CuInSe2 (Ima2)

CuInSe2 was derived from CuInS2 (P-4m2) by replacing S by Se, then rearranging the Cu and In atoms into a pattern of space group Ima2.

How was it computed?
Our DFT code relaxed the cell in r2SCAN, with our DFT code's soft PAW datasets, plane waves to 500 eV, Gaussian smearing of 0.1 eV. A copy was also relaxed with PBEsol (our DFT code) and the machine-learned potential PET-OMat-S.

Computing times, on virtual CPUs of a shared AMD EPYC server
Method | k-points | One run
r2SCAN (our DFT code) | 6×6×6 | 2.6 min on 4 CPUs
r2SCAN (GPAW) | 6×6×6 | not given
PBEsol (our DFT code) | 6×6×6 | 2.7 min on 2 CPUs
HSE06 (our DFT code) | 6×6×6 | 2.7 min on 16 CPUs
N12-SX (VASP) | 3×3×3 | not given
PET-OMat-S | n/a | under 1 s on 1 CPU
One run is the wall time to compute the 16-atom cell from scratch, at fixed geometry with those k-points, plus any analysis of its bands, orbitals and charges, which differs between methods.

What does the calculation predict?
Property | Method and value
Formation energy (eV/atom) | r2SCAN gives −0.527, PBEsol gives −0.380, PET-OMat-S gives −0.413
Volume per atom (Å³) | r2SCAN gives 24.56, PBEsol gives 24.02, PET-OMat-S gives 25.34
Bulk modulus (GPa) | PBEsol gives 61, PET-OMat-S gives 52
Shear modulus (GPa) | PBEsol gives 21, PET-OMat-S gives 20

It has no band gap in r2SCAN.

What has been measured?
A sample of this composition has been made, with a cell that fits I-42d (quoted by Mobarak et al., 2020).

What is known of its stability?
At 0 K, PBEsol finds no imaginary vibration at the zone centre. In r2SCAN another ordering, of space group P-4m2, lies 29 meV/atom lower.

Where are the atoms?
The crystal is orthorhombic (Ima2). Its primitive cell in extended XYZ format, in Å:
16
Lattice="4.1045 4.1102 5.824 -4.1045 4.1102 -5.824 -4.1045 -4.1102 5.824" pbc="T T T"
Se 0.098 1.901 1.456
Se -4.203 1.901 1.456
Se 0.098 2.209 7.28
Se -0.098 6.319 1.456
Se -2.052 4.229 -1.579
Se -2.052 -0.119 4.245
Se -2.052 4.273 4.502
Se 2.052 3.948 4.502
Cu 0 0 11.549
Cu 0 4.11 5.725
Cu -2.052 -1.893 8.685
Cu -2.052 6.003 2.861
In 0 0 5.925
In 0 4.11 0.101
In -2.052 2.254 2.949
In 2.052 5.966 2.949